PbCdTe2 (I4/mcm)

The starting structure is that of InTe (I4/mcm), with In replaced by equal parts of Cd and Pb in one ordered arrangement.

Structure relaxed by PBEsol in the program GPAW. Also run on that structure: the hybrid HSE06 (VASP) and GLLB-SC (GPAW). Relaxed separately: the machine-learned potential PET-MAD-S 1.6.

Computing times, on virtual CPUs of a shared server
Method | k-points | One run
PBEsol (GPAW) | 5×5×5 | 1.9 min on 2 CPUs
GLLB-SC (GPAW) | 5×5×5 | 84 s on 2 CPUs
HSE06 (VASP) | 3×3×3 | not given
PET-MAD-S 1.6 | n/a | under 1 s on 1 CPU
One run is the wall time to compute the 8-atom cell from scratch, at fixed geometry with those k-points, plus any analysis of its bands, orbitals and charges, which differs between methods.

A machine-learned potential finds that this structure, once disturbed, distorts and gains at least 35 meV per atom. Spin-orbit coupling is left out of the properties listed below, though the crystal holds Pb and Te. In GLLB-SC, the conduction edge lies off the points of symmetry and was only roughly located, which at times puts the electron mass 10% or more off.

data_PbCdTe2
_symmetry_space_group_name_H-M 'I4/mcm'
_symmetry_Int_Tables_number 140
_cell_length_a 7.929
_cell_length_b 7.929
_cell_length_c 7.302
_cell_angle_alpha 90
_cell_angle_beta 90
_cell_angle_gamma 90
loop_
_atom_site_label
_atom_site_fract_x
_atom_site_fract_y
_atom_site_fract_z
Cd1 0 0.5 0.25
Te1 0.3052 0.1948 0
Pb1 0 0 0.25

Cd has 4 Te at 2.85 Å.

At 0 K, PET-MAD-S 1.6 finds it unstable, with imaginary vibration at the zone centre (down to 58i cm⁻¹).

Property | Method and value
Band gap (eV) | PBEsol gives 0.22, HSE06 gives 0.61, GLLB-SC gives 0.82
Formation energy (eV/atom) | PBEsol gives −0.272, PET-MAD-S 1.6 gives −0.407
Volume per atom (Å³) | PBEsol gives 28.69, PET-MAD-S 1.6 gives 30.41
Harmonic-mean electron mass (m_e) | GLLB-SC gives 0.156